Relaxed structures: Ti2NbTa2C5

In Ti2NbTa2C5, every Ti atom was replaced by Si, V or Hf. Each began in the structure of Ti2NbTa2C5, and the atoms and the lattice relaxed within its symmetry.

Ti2NbTa2C5 (Imm2), relaxed in r2SCAN (VASP):
{"group": "Imm2", "cell": {"a": 3.127, "b": 4.428, "c": 15.603}, "sites": [["C", "2b", 0, 0.5, 0.0023], ["C", "2b", 0, 0.5, 0.1985], ["C", "2b", 0, 0.5, 0.4018], ["C", "2b", 0, 0.5, 0.5989], ["C", "2b", 0, 0.5, 0.7989], ["Nb", "2a", 0, 0, 0.4025], ["Ta", "2a", 0, 0, 0.1973], ["Ta", "2a", 0, 0, 0.8008], ["Ti", "2a", 0, 0, 0.0009], ["Ti", "2a", 0, 0, 0.5981]]}

Ti2NbTa2C5 (Imm2), relaxed in PBE (GPAW):
{"group": "Imm2", "cell": {"a": 3.131, "b": 4.435, "c": 15.618}, "sites": [["C", "2b", 0, 0.5, 0.0021], ["C", "2b", 0, 0.5, 0.1984], ["C", "2b", 0, 0.5, 0.4019], ["C", "2b", 0, 0.5, 0.5986], ["C", "2b", 0, 0.5, 0.7993], ["Nb", "2a", 0, 0, 0.4026], ["Ta", "2a", 0, 0, 0.1973], ["Ta", "2a", 0, 0, 0.8008], ["Ti", "2a", 0, 0, 0.0009], ["Ti", "2a", 0, 0, 0.5982]]}

Ti2NbTa2C5 (Imm2), relaxed in LAK (VASP):
{"group": "Imm2", "cell": {"a": 3.152, "b": 4.46, "c": 15.723}, "sites": [["C", "2b", 0, 0.5, 0.0032], ["C", "2b", 0, 0.5, 0.1989], ["C", "2b", 0, 0.5, 0.4014], ["C", "2b", 0, 0.5, 0.5992], ["C", "2b", 0, 0.5, 0.7979], ["Nb", "2a", 0, 0, 0.4029], ["Ta", "2a", 0, 0, 0.1969], ["Ta", "2a", 0, 0, 0.8009], ["Ti", "2a", 0, 0, 0.0008], ["Ti", "2a", 0, 0, 0.598]]}

Si2NbTa2C5 (Imm2), unstable to distortion according to a learned potential, relaxed in PBE (GPAW):
{"group": "Imm2", "cell": {"a": 3.041, "b": 4.382, "c": 15.475}, "sites": [["C", "2b", 0, 0.5, 0.0091], ["C", "2b", 0, 0.5, 0.1884], ["C", "2b", 0, 0.5, 0.4124], ["C", "2b", 0, 0.5, 0.5918], ["C", "2b", 0, 0.5, 0.7993], ["Nb", "2a", 0, 0, 0.3977], ["Si", "2a", 0, 0, 0.0049], ["Si", "2a", 0, 0, 0.594], ["Ta", "2a", 0, 0, 0.2013], ["Ta", "2a", 0, 0, 0.801]]}

V2NbTa2C5 (Imm2), relaxed in r2SCAN (VASP):
{"group": "Imm2", "cell": {"a": 3.09, "b": 4.381, "c": 15.325}, "sites": [["C", "2b", 0, 0.5, 0.0064], ["C", "2b", 0, 0.5, 0.1964], ["C", "2b", 0, 0.5, 0.404], ["C", "2b", 0, 0.5, 0.5945], ["C", "2b", 0, 0.5, 0.799], ["Nb", "2a", 0, 0, 0.4064], ["Ta", "2a", 0, 0, 0.1936], ["Ta", "2a", 0, 0, 0.8008], ["V", "2a", 0, 0, 0.0018], ["V", "2a", 0, 0, 0.5971]]}

V2NbTa2C5 (Imm2), relaxed in PBE (GPAW):
{"group": "Imm2", "cell": {"a": 3.098, "b": 4.391, "c": 15.36}, "sites": [["C", "2b", 0, 0.5, 0.0059], ["C", "2b", 0, 0.5, 0.1963], ["C", "2b", 0, 0.5, 0.4041], ["C", "2b", 0, 0.5, 0.5945], ["C", "2b", 0, 0.5, 0.7993], ["Nb", "2a", 0, 0, 0.4061], ["Ta", "2a", 0, 0, 0.194], ["Ta", "2a", 0, 0, 0.8008], ["V", "2a", 0, 0, 0.0014], ["V", "2a", 0, 0, 0.5975]]}

Hf2NbTa2C5 (Imm2), relaxed in LAK (VASP):
{"group": "Imm2", "cell": {"a": 3.229, "b": 4.563, "c": 16.135}, "sites": [["C", "2b", 0, 0.5, 0.2028], ["C", "2b", 0, 0.5, 0.3975], ["C", "2b", 0, 0.5, 0.6035], ["C", "2b", 0, 0.5, 0.7975], ["C", "2b", 0, 0.5, 0.9994], ["Hf", "2a", 0, 0, 0.6003], ["Hf", "2a", 0, 0, 0.9985], ["Nb", "2a", 0, 0, 0.3978], ["Ta", "2a", 0, 0, 0.2019], ["Ta", "2a", 0, 0, 0.8008]]}

V2NbTa2C5 (Imm2), held on the lattice of Ti2NbTa2C5, relaxed in r2SCAN (VASP):
{"group": "Imm2", "cell": {"a": 3.127, "b": 4.428, "c": 15.603}, "sites": [["C", "2b", 0, 0.5, 0.006], ["C", "2b", 0, 0.5, 0.197], ["C", "2b", 0, 0.5, 0.4035], ["C", "2b", 0, 0.5, 0.5952], ["C", "2b", 0, 0.5, 0.7988], ["Nb", "2a", 0, 0, 0.4065], ["Ta", "2a", 0, 0, 0.1936], ["Ta", "2a", 0, 0, 0.8008], ["V", "2a", 0, 0, 0.0023], ["V", "2a", 0, 0, 0.5964]]}

V2NbTa2C5 (Imm2), held on the lattice of Ti2NbTa2C5, relaxed in PBE (GPAW):
{"group": "Imm2", "cell": {"a": 3.131, "b": 4.435, "c": 15.618}, "sites": [["C", "2b", 0, 0.5, 0.0056], ["C", "2b", 0, 0.5, 0.1968], ["C", "2b", 0, 0.5, 0.4037], ["C", "2b", 0, 0.5, 0.5951], ["C", "2b", 0, 0.5, 0.7992], ["Nb", "2a", 0, 0, 0.4061], ["Ta", "2a", 0, 0, 0.194], ["Ta", "2a", 0, 0, 0.8009], ["V", "2a", 0, 0, 0.0018], ["V", "2a", 0, 0, 0.597]]}
